Crystal record: Cu6GaSi (Pmm2)

Cu6GaSi was derived from Cu6GaSn (Pmm2; itself made from Ag3Sn by substitution) by replacing Sn by Si.

Structure relaxed by PBEsol in the program VASP. Relaxed separately: the machine-learned potential PET-OMAD-S.

Computing times, on virtual CPUs of a shared server
Method | k-points | One run
PBEsol (VASP) | 9×7×8 | 2.6 min on 2 CPUs
PET-OMAD-S | n/a | under 1 s on 1 CPU
One run is the wall time to compute the 8-atom cell from scratch, at fixed geometry with those k-points, plus any analysis of its bands, orbitals and charges, which differs between methods.

The density of states is a broadened average over interpolated bands, and can be 20% or more from the value at the Fermi level itself.

Property | Method and value
Formation energy (eV/atom) | PBEsol gives −0.124, PET-OMAD-S gives −0.132
Volume per atom (Å³) | PBEsol gives 11.79, PET-OMAD-S gives 11.75
Bulk modulus (GPa) | PET-OMAD-S gives 138
Density of states at E_F (states/eV per atom) | PBEsol gives 0.27

It has no band gap in PBEsol.

At 0 K, PET-OMAD-S finds no imaginary vibration in a supercell of 64 atoms.

The crystal is orthorhombic, Pmm2 (No. 25), with a = 4.123 Å, b = 5.132 Å, c = 4.459 Å. Its sites are Cu 1c (1/2, 0, 0.656), 1b (0, 1/2, 0.332), 2g (0, 0.246, 0.835), 2h (1/2, 0.244, 0.167); Ga 1d (1/2, 1/2, 0.677); Si 1a (0, 0, 0.330).